Relaxed structures: Ga5Al3N8

In Ga5Al3N8, every Ga atom was replaced by B, Sc or In. Each began in the structure of Ga5Al3N8, and the atoms and the lattice relaxed within its symmetry.

Ga5Al3N8 (P3m1), relaxed in r2SCAN (VASP):
{"group": "P3m1", "cell": {"a": 3.156, "c": 20.487}, "sites": [["Al", "1b", "1/3", "2/3", 0.2494], ["Al", "1c", "2/3", "1/3", 0.6252], ["Al", "1c", "2/3", "1/3", 0.8736], ["Ga", "1b", "1/3", "2/3", 0.5013], ["Ga", "1b", "1/3", "2/3", 0.7499], ["Ga", "1b", "1/3", "2/3", 0.9981], ["Ga", "1c", "2/3", "1/3", 0.1256], ["Ga", "1c", "2/3", "1/3", 0.374], ["N", "1b", "1/3", "2/3", 0.0937], ["N", "1b", "1/3", "2/3", 0.3418], ["N", "1b", "1/3", "2/3", 0.5973], ["N", "1b", "1/3", "2/3", 0.8457], ["N", "1c", "2/3", "1/3", 0.2215], ["N", "1c", "2/3", "1/3", 0.4695], ["N", "1c", "2/3", "1/3", 0.7175], ["N", "1c", "2/3", "1/3", 0.9659]]}

Ga5Al3N8 (P3m1), relaxed in PBEsol (VASP):
{"group": "P3m1", "cell": {"a": 3.155, "c": 20.471}, "sites": [["Al", "1b", "1/3", "2/3", 0.2493], ["Al", "1c", "2/3", "1/3", 0.625], ["Al", "1c", "2/3", "1/3", 0.8736], ["Ga", "1b", "1/3", "2/3", 0.5012], ["Ga", "1b", "1/3", "2/3", 0.7499], ["Ga", "1b", "1/3", "2/3", 0.9983], ["Ga", "1c", "2/3", "1/3", 0.1255], ["Ga", "1c", "2/3", "1/3", 0.374], ["N", "1b", "1/3", "2/3", 0.0938], ["N", "1b", "1/3", "2/3", 0.342], ["N", "1b", "1/3", "2/3", 0.5969], ["N", "1b", "1/3", "2/3", 0.8456], ["N", "1c", "2/3", "1/3", 0.2212], ["N", "1c", "2/3", "1/3", 0.4695], ["N", "1c", "2/3", "1/3", 0.7177], ["N", "1c", "2/3", "1/3", 0.9663]]}

B5Al3N8 (P3m1), relaxed in r2SCAN (VASP):
{"group": "P3m1", "cell": {"a": 2.775, "c": 18.252}, "sites": [["Al", "1b", "1/3", "2/3", 0.2489], ["Al", "1c", "2/3", "1/3", 0.6203], ["Al", "1c", "2/3", "1/3", 0.8774], ["B", "1b", "1/3", "2/3", 0.0097], ["B", "1b", "1/3", "2/3", 0.4957], ["B", "1b", "1/3", "2/3", 0.7528], ["B", "1c", "2/3", "1/3", 0.1243], ["B", "1c", "2/3", "1/3", 0.3811], ["N", "1b", "1/3", "2/3", 0.0947], ["N", "1b", "1/3", "2/3", 0.352], ["N", "1b", "1/3", "2/3", 0.579], ["N", "1b", "1/3", "2/3", 0.8362], ["N", "1c", "2/3", "1/3", 0.2076], ["N", "1c", "2/3", "1/3", 0.4661], ["N", "1c", "2/3", "1/3", 0.7234], ["N", "1c", "2/3", "1/3", 0.9806]]}

B5Al3N8 (P3m1), relaxed in PBEsol (VASP):
{"group": "P3m1", "cell": {"a": 2.768, "c": 18.301}, "sites": [["Al", "1b", "1/3", "2/3", 0.2492], ["Al", "1c", "2/3", "1/3", 0.6205], ["Al", "1c", "2/3", "1/3", 0.878], ["B", "1b", "1/3", "2/3", 0.0099], ["B", "1b", "1/3", "2/3", 0.4952], ["B", "1b", "1/3", "2/3", 0.7526], ["B", "1c", "2/3", "1/3", 0.124], ["B", "1c", "2/3", "1/3", 0.3812], ["N", "1b", "1/3", "2/3", 0.0948], ["N", "1b", "1/3", "2/3", 0.3526], ["N", "1b", "1/3", "2/3", 0.5782], ["N", "1b", "1/3", "2/3", 0.8358], ["N", "1c", "2/3", "1/3", 0.207], ["N", "1c", "2/3", "1/3", 0.466], ["N", "1c", "2/3", "1/3", 0.7238], ["N", "1c", "2/3", "1/3", 0.9813]]}

Sc5Al3N8 (P-6m2), relaxed in PBEsol (VASP):
{"group": "P-6m2", "cell": {"a": 3.581, "c": 17.34}, "sites": [["Al", "1a", 0, 0, 0], ["Al", "2h", "1/3", "2/3", 0.3766], ["N", "1c", "1/3", "2/3", 0], ["N", "1d", "1/3", "2/3", 0.5], ["N", "2g", 0, 0, 0.1208], ["N", "2g", 0, 0, 0.3765], ["N", "2h", "1/3", "2/3", 0.2556], ["Sc", "1b", 0, 0, 0.5], ["Sc", "2g", 0, 0, 0.2536], ["Sc", "2h", "1/3", "2/3", 0.1227]]}

In5Al3N8 (P3m1), relaxed in r2SCAN (VASP):
{"group": "P3m1", "cell": {"a": 3.37, "c": 22.153}, "sites": [["Al", "1b", "1/3", "2/3", 0.2511], ["Al", "1c", "2/3", "1/3", 0.629], ["Al", "1c", "2/3", "1/3", 0.873], ["In", "1b", "1/3", "2/3", 0.5064], ["In", "1b", "1/3", "2/3", 0.7502], ["In", "1b", "1/3", "2/3", 0.9939], ["In", "1c", "2/3", "1/3", 0.1283], ["In", "1c", "2/3", "1/3", 0.372], ["N", "1b", "1/3", "2/3", 0.0909], ["N", "1b", "1/3", "2/3", 0.3351], ["N", "1b", "1/3", "2/3", 0.6051], ["N", "1b", "1/3", "2/3", 0.8489], ["N", "1c", "2/3", "1/3", 0.2271], ["N", "1c", "2/3", "1/3", 0.469], ["N", "1c", "2/3", "1/3", 0.713], ["N", "1c", "2/3", "1/3", 0.9569]]}

In5Al3N8 (P3m1), relaxed in PBEsol (VASP):
{"group": "P3m1", "cell": {"a": 3.366, "c": 22.109}, "sites": [["Al", "1b", "1/3", "2/3", 0.2508], ["Al", "1c", "2/3", "1/3", 0.6287], ["Al", "1c", "2/3", "1/3", 0.8728], ["In", "1b", "1/3", "2/3", 0.5063], ["In", "1b", "1/3", "2/3", 0.7503], ["In", "1b", "1/3", "2/3", 0.9941], ["In", "1c", "2/3", "1/3", 0.1283], ["In", "1c", "2/3", "1/3", 0.3721], ["N", "1b", "1/3", "2/3", 0.091], ["N", "1b", "1/3", "2/3", 0.3353], ["N", "1b", "1/3", "2/3", 0.605], ["N", "1b", "1/3", "2/3", 0.8489], ["N", "1c", "2/3", "1/3", 0.227], ["N", "1c", "2/3", "1/3", 0.469], ["N", "1c", "2/3", "1/3", 0.7132], ["N", "1c", "2/3", "1/3", 0.9573]]}

In5Al3N8 (P3m1), held on the lattice of Ga5Al3N8, relaxed in r2SCAN (VASP):
{"group": "P3m1", "cell": {"a": 3.156, "c": 20.487}, "sites": [["Al", "1b", "1/3", "2/3", 0.2491], ["Al", "1c", "2/3", "1/3", 0.6275], ["Al", "1c", "2/3", "1/3", 0.8708], ["In", "1b", "1/3", "2/3", 0.5079], ["In", "1b", "1/3", "2/3", 0.751], ["In", "1b", "1/3", "2/3", 0.9937], ["In", "1c", "2/3", "1/3", 0.1295], ["In", "1c", "2/3", "1/3", 0.3721], ["N", "1b", "1/3", "2/3", 0.0909], ["N", "1b", "1/3", "2/3", 0.3343], ["N", "1b", "1/3", "2/3", 0.6069], ["N", "1b", "1/3", "2/3", 0.85], ["N", "1c", "2/3", "1/3", 0.2285], ["N", "1c", "2/3", "1/3", 0.4693], ["N", "1c", "2/3", "1/3", 0.7127], ["N", "1c", "2/3", "1/3", 0.9559]]}

In5Al3N8 (P3m1), held on the lattice of Ga5Al3N8, relaxed in PBEsol (VASP):
{"group": "P3m1", "cell": {"a": 3.155, "c": 20.471}, "sites": [["Al", "1b", "1/3", "2/3", 0.2489], ["Al", "1c", "2/3", "1/3", 0.6272], ["Al", "1c", "2/3", "1/3", 0.8705], ["In", "1b", "1/3", "2/3", 0.5078], ["In", "1b", "1/3", "2/3", 0.7511], ["In", "1b", "1/3", "2/3", 0.9939], ["In", "1c", "2/3", "1/3", 0.1295], ["In", "1c", "2/3", "1/3", 0.3722], ["N", "1b", "1/3", "2/3", 0.091], ["N", "1b", "1/3", "2/3", 0.3345], ["N", "1b", "1/3", "2/3", 0.6068], ["N", "1b", "1/3", "2/3", 0.85], ["N", "1c", "2/3", "1/3", 0.2285], ["N", "1c", "2/3", "1/3", 0.4693], ["N", "1c", "2/3", "1/3", 0.7128], ["N", "1c", "2/3", "1/3", 0.9561]]}
